Relaxed structures: AgAlS2

The amount of P in AgAlS2 was varied, by putting it in place of one S atom (6-fold site) in cells of 36, 16 and 8 atoms. In each cell the atoms and the lattice relaxed.

P substituting for S (6-fold site) in AgAlS2 (P3m1), 5.56% P, spin-polarized, relaxed in PBEsol (GPAW):
{"group": "R3m", "cell": {"a": 10.495, "c": 20.361}, "sites": [["Ag", "9b", 0.0748, 0.5374, 0.2922], ["Ag", "9b", 0.094, 0.188, 0.2938], ["Ag", "9b", 0.1039, 0.2078, 0.9584], ["Al", "9b", 0.2191, 0.1095, 0.7763], ["Al", "9b", 0.2214, 0.4428, 0.1173], ["Al", "9b", 0.2216, 0.4432, 0.7816], ["P", "3a", 0, 0, 0.3812], ["S", "3a", 0, 0, 0.0472], ["S", "3a", 0, 0, 0.7069], ["S", "9b", 0.1058, 0.5529, 0.1759], ["S", "9b", 0.1101, 0.2202, 0.8404], ["S", "9b", 0.111, 0.222, 0.1765], ["S", "18c", 0.0003, 0.3352, 0.7105]]}

P substituting for S (6-fold site) in AgAlS2 (P3m1), 12.5% P, relaxed in PBEsol (GPAW):
{"group": "P3m1", "cell": {"a": 6.987, "c": 6.805}, "sites": [["Ag", "1c", "2/3", "1/3", 0.5484], ["Ag", "3d", 0.1421, 0.2843, 0.5439], ["Al", "1b", "1/3", "2/3", 0.9983], ["Al", "3d", 0.3365, 0.1682, 0.0131], ["P", "1a", 0, 0, 0.8029], ["S", "1c", "2/3", "1/3", 0.1966], ["S", "3d", 0.0002, 0.5001, 0.7948], ["S", "3d", 0.1695, 0.3391, 0.1928]]}

P substituting for S (6-fold site) in AgAlS2 (P3m1), 25% P, relaxed in PBEsol (GPAW):
8
Lattice="3.4656 0 0 -1.7328 3.0013 0 0 0 13.6992" pbc="T T T"
Al 0 0 0.063
S 0 2.001 1.315
Ag 0 2.001 3.763
P 1.733 1 5.301
Al 0 0 6.964
S 0 2.001 8.211
Ag 0 2.001 10.609
S 1.733 1 12.337
